Crystal record: Na2CoPbO4 (C2/m)

This crystal was modelled from Na2CoSnO4 (C2/m; itself made from NaFeO2 by substitution) by replacing Sn by Pb.

We optimised the atoms and lattice with plane-wave PBE in VASP, keeping the symmetry. We then ran PBEsol (GPAW) on the result. For comparison we relaxed it with the machine-learned potential PET-OMat-S.

Computing times, on virtual CPUs of a shared server
Method | k-points | One run
PBE (VASP) | 11×11×6 | 3.1 min on 12 CPUs
PET-OMat-S | n/a | 1.2 s on 1 CPU
One run is the wall time to compute the 8-atom cell from scratch, at fixed geometry with those k-points, plus any analysis of its bands, orbitals and charges, which differs between methods.

The density of states is a broadened average over interpolated bands, and can be 20% or more from the value at the Fermi level itself. The orbitals' densities at the program's own Fermi level add up to more than the PBE density of states. Two such values in three are over 10% too low, and some by half. PBE often misses the gap of magnetic compounds like this one. The spins were started parallel, and another order may lie lower.

{"space_group": "C2/m (No. 12)", "abc_angstrom": [11.086, 3.253, 5.65], "angles": [90, 99.88, 90], "sites": [["O", "4i", 0.1112, 0, 0.8599], ["O", "4i", 0.5999, 0, 0.3739], ["Na", "4i", 0.2522, 0, 0.2643], ["Co", "2c", 0, 0, 0.5], ["Pb", "2b", 0, 0.5, 0]]}

Property | Method and value
Formation energy (eV/atom) | PBE gives −1.149
Spin moment per atom (μB) | PBE gives 0.38, PBEsol gives 0.38
Volume per atom (Å³) | PBE gives 12.55, PET-OMat-S gives 12.52
Bulk modulus (GPa) | PET-OMat-S gives 88
Density of states at E_F (states/eV per atom) | PBE gives 0.18, PBEsol gives 0.48

It has no band gap in PBE, and the states at the Fermi level are mainly Co d.

At 0 K, PET-OMat-S finds no imaginary vibration in a supercell of 64 atoms.